Relaxed structures: Ta3W2Nb3

Hydrostatic pressure was applied to Ta3W2Nb3. The atoms and the lattice relaxed at each pressure.

Ta3W2Nb3 (Imm2), at 4 GPa, relaxed in r2SCAN (VASP):
{"group": "Imm2", "cell": {"a": 3.233, "b": 4.622, "c": 18.318}, "sites": [["Nb", "2a", 0, 0, 0.6252], ["Nb", "2b", 0, 0.5, 0.0005], ["Nb", "2b", 0, 0.5, 0.2489], ["Ta", "2a", 0, 0, 0.3729], ["Ta", "2a", 0, 0, 0.8739], ["Ta", "2b", 0, 0.5, 0.5027], ["W", "2a", 0, 0, 0.1281], ["W", "2b", 0, 0.5, 0.7479]]}

Ta3W2Nb3 (Imm2), at 4 GPa, relaxed in PBEsol (VASP):
{"group": "Imm2", "cell": {"a": 3.209, "b": 4.584, "c": 18.18}, "sites": [["Nb", "2a", 0, 0, 0.0007], ["Nb", "2a", 0, 0, 0.2488], ["Nb", "2b", 0, 0.5, 0.6253], ["Ta", "2a", 0, 0, 0.5024], ["Ta", "2b", 0, 0.5, 0.3732], ["Ta", "2b", 0, 0.5, 0.8738], ["W", "2a", 0, 0, 0.7481], ["W", "2b", 0, 0.5, 0.1277]]}

Ta3W2Nb3 (Imm2), at 8 GPa, relaxed in r2SCAN (VASP):
{"group": "Imm2", "cell": {"a": 3.216, "b": 4.595, "c": 18.215}, "sites": [["Nb", "2a", 0, 0, 0.0006], ["Nb", "2a", 0, 0, 0.2489], ["Nb", "2b", 0, 0.5, 0.6252], ["Ta", "2a", 0, 0, 0.5025], ["Ta", "2b", 0, 0.5, 0.3731], ["Ta", "2b", 0, 0.5, 0.8739], ["W", "2a", 0, 0, 0.748], ["W", "2b", 0, 0.5, 0.1279]]}

Ta3W2Nb3 (Imm2), at 8 GPa, relaxed in PBEsol (VASP):
{"group": "Imm2", "cell": {"a": 3.192, "b": 4.561, "c": 18.076}, "sites": [["Nb", "2a", 0, 0, 0.6253], ["Nb", "2b", 0, 0.5, 0.0008], ["Nb", "2b", 0, 0.5, 0.2488], ["Ta", "2a", 0, 0, 0.3734], ["Ta", "2a", 0, 0, 0.8738], ["Ta", "2b", 0, 0.5, 0.5022], ["W", "2a", 0, 0, 0.1276], ["W", "2b", 0, 0.5, 0.7482]]}

Ta3W2Nb3 (Imm2), at 12 GPa, relaxed in r2SCAN (VASP):
{"group": "Imm2", "cell": {"a": 3.2, "b": 4.571, "c": 18.117}, "sites": [["Nb", "2a", 0, 0, 0.0006], ["Nb", "2a", 0, 0, 0.2488], ["Nb", "2b", 0, 0.5, 0.6252], ["Ta", "2a", 0, 0, 0.5023], ["Ta", "2b", 0, 0.5, 0.3734], ["Ta", "2b", 0, 0.5, 0.8738], ["W", "2a", 0, 0, 0.7482], ["W", "2b", 0, 0.5, 0.1278]]}

Ta3W2Nb3 (Imm2), at 12 GPa, relaxed in PBEsol (VASP):
{"group": "Imm2", "cell": {"a": 3.176, "b": 4.539, "c": 17.976}, "sites": [["Nb", "2a", 0, 0, 0.0008], ["Nb", "2a", 0, 0, 0.2488], ["Nb", "2b", 0, 0.5, 0.6253], ["Ta", "2a", 0, 0, 0.502], ["Ta", "2b", 0, 0.5, 0.3736], ["Ta", "2b", 0, 0.5, 0.8737], ["W", "2a", 0, 0, 0.7483], ["W", "2b", 0, 0.5, 0.1275]]}
